La2FeRuGe2 (P-4m2)

This crystal was derived from LaRuGe (P4/nmm) by making a 1 + 1 superlattice of Ru and Fe (100) planes.

Structure relaxed by r2SCAN in our DFT code. Relaxed separately: the hybrid HSE06 (our DFT code), PBEsol (our DFT code) and the machine-learned potential MACE-MPA-0.

Computing times, on virtual CPUs of a shared AMD EPYC server
Method | k-points | One run
r2SCAN (our DFT code) | 9×9×6 | 59 s on 1 CPU
r2SCAN (VASP) | 9×9×6 | not given
PBEsol (our DFT code) | 9×9×6 | 39 s on 1 CPU
v2-sregTM (VASP) | 9×9×6 | not given
r2SCAN+rVV10 (our DFT code) | 9×9×6 | 41 s on 1 CPU
HSE06 (our DFT code) | 9×9×6 | 2 min on 8 CPUs
MACE-MPA-0 | n/a | under 1 s on 1 CPU
PBEsol+DMFT (w2dynamics) | 8×8×6 | not given
One run is the wall time to compute the 6-atom cell from scratch, at fixed geometry with those k-points, plus any analysis of its bands, orbitals and charges, which differs between methods. DMFT's k-points and times are for primitive cells, which can have fewer atoms, and one run covers its bands and all the iterations of its loop.

The properties listed below are for a state with no moment on Fe. HSE06 tends to make a metal's bands too wide and its moments too large, so a GGA is often nearer to measurement. The density of states is a broadened average over interpolated bands, and can be 20% or more from the value at the Fermi level itself.

The crystal is tetragonal (P-4m2). Its primitive cell in POSCAR format:
La2FeRuGe2
1.0
-4.2754 0 0
0 0 -4.2754
0 -7.0416 0
Ge Fe Ru La
2 1 1 2
Direct
0 0.5 0.8232
0.5 0 0.1768
0 0 0
0.5 0.5 0
0 0.5 0.3054
0.5 0 0.6946

At 0 K, PBEsol finds no imaginary vibration at the zone centre.

Formation energy (eV/atom): r2SCAN gives −0.527, HSE06 gives −0.457, PBEsol gives −0.598, MACE-MPA-0 gives −0.579
Volume per atom (Å³): r2SCAN gives 21.45, HSE06 gives 21.47, PBEsol gives 20.65, MACE-MPA-0 gives 21.88
Bulk modulus (GPa): r2SCAN gives 70, HSE06 gives 67, PBEsol gives 77, MACE-MPA-0 gives 53
Density of states within 0.4 eV of E_F (states/eV per atom): r2SCAN gives 0.75, HSE06 gives 0.58, PBEsol gives 0.85
Shear modulus (GPa): r2SCAN gives 36, HSE06 gives 38, PBEsol gives 36, MACE-MPA-0 gives 34
Debye temperature from elasticity (K): r2SCAN gives 260, HSE06 gives 268, PBEsol gives 262, MACE-MPA-0 gives 253

It has no band gap in r2SCAN, and the states at the Fermi level are mainly La d and Fe d. It has none in HSE06 either. Dynamical mean-field theory (PBEsol+DMFT in w2dynamics; U = 6.6 eV and J = 0.82 eV on Fe d; U = 4.7 eV and J = 0.62 eV on Ru d; no 4f states) describes the paramagnet at 600 K. Such results depend on U and J. The paramagnet is a Fermi liquid. It has a mass enhancement of 1.3 and no large unscreened d moment.